Relaxed structures: NiAu

Films of NiAu with (10-10) faces were cut to different thicknesses. Each has the bulk's composition, and bare surfaces. Indices refer to the conventional cell of the ordered crystal (R-3m). On the cubic axes of the simpler crystal in which Ni and Au aren't told apart, (10-10) is of the type {211}. The in-plane lattice was held at the bulk's, and all atoms relaxed.

The (10-10) surface of NiAu (R-3m), 4.1 Å film, spin-polarized, relaxed in PBE:
10
Lattice="2.8108 0 0 0 12.8702 0 0 0 16.2456" pbc="T T F"
Au 1.405 4.206 6.746
Au 0 8.185 6.779
Ni 1.405 10.368 7.131
Ni 0 2.061 7.291
Au 1.405 0 8.123
Ni 1.405 6.435 8.123
Ni 0 10.809 8.955
Ni 1.405 2.502 9.114
Au 0 4.685 9.466
Au 1.405 8.664 9.499

The (10-10) surface of NiAu (R-3m), 4.9 Å film, spin-polarized, relaxed in PBE:
12
Lattice="2.8108 0 0 0 12.8702 0 0 0 17.057" pbc="T T F"
Au 1.405 4.102 6.37
Au 0 8.143 7.171
Ni 1.405 10.324 7.281
Ni 0 2.225 7.533
Au 1.405 0.018 7.716
Ni 1.405 6.098 8.009
Ni 0 11.063 9.048
Au 0 4.272 9.341
Ni 1.405 2.065 9.524
Ni 0 6.836 9.776
Au 1.405 9.018 9.886
Au 0 0.188 10.688

The (10-10) surface of NiAu (R-3m), 5.7 Å film, spin-polarized, relaxed in PBE:
14
Lattice="2.8108 0 0 0 12.8702 0 0 0 17.8684" pbc="T T F"
Au 1.405 4.109 6.431
Ni 1.405 10.463 6.983
Au 0 8.313 7.146
Ni 0 2.105 7.54
Au 1.405 12.824 7.952
Ni 1.405 6.412 8.249
Au 0 4.29 8.934
Ni 0 10.725 8.934
Ni 1.405 2.168 9.62
Au 1.405 8.627 9.916
Ni 0 6.475 10.328
Au 0 0.267 10.722
Ni 1.405 10.987 10.885
Au 1.405 4.471 11.438

The (10-10) surface of NiAu (R-3m), 6.5 Å film, spin-polarized, relaxed in PBE:
16
Lattice="2.8108 0 0 0 12.8702 0 0 0 18.6798" pbc="T T F"
Au 1.405 4.215 6.631
Au 0 8.012 6.856
Ni 1.405 10.24 7.247
Ni 0 2.131 7.526
Au 1.405 12.8 7.759
Ni 1.405 6.275 8.311
Ni 0 10.961 9.085
Au 0 4.192 9.225
Au 1.405 8.678 9.455
Ni 1.405 1.909 9.595
Ni 0 6.595 10.369
Au 0 0.07 10.921
Ni 1.405 10.74 11.154
Ni 0 2.631 11.433
Au 1.405 4.859 11.824
Au 0 8.655 12.049
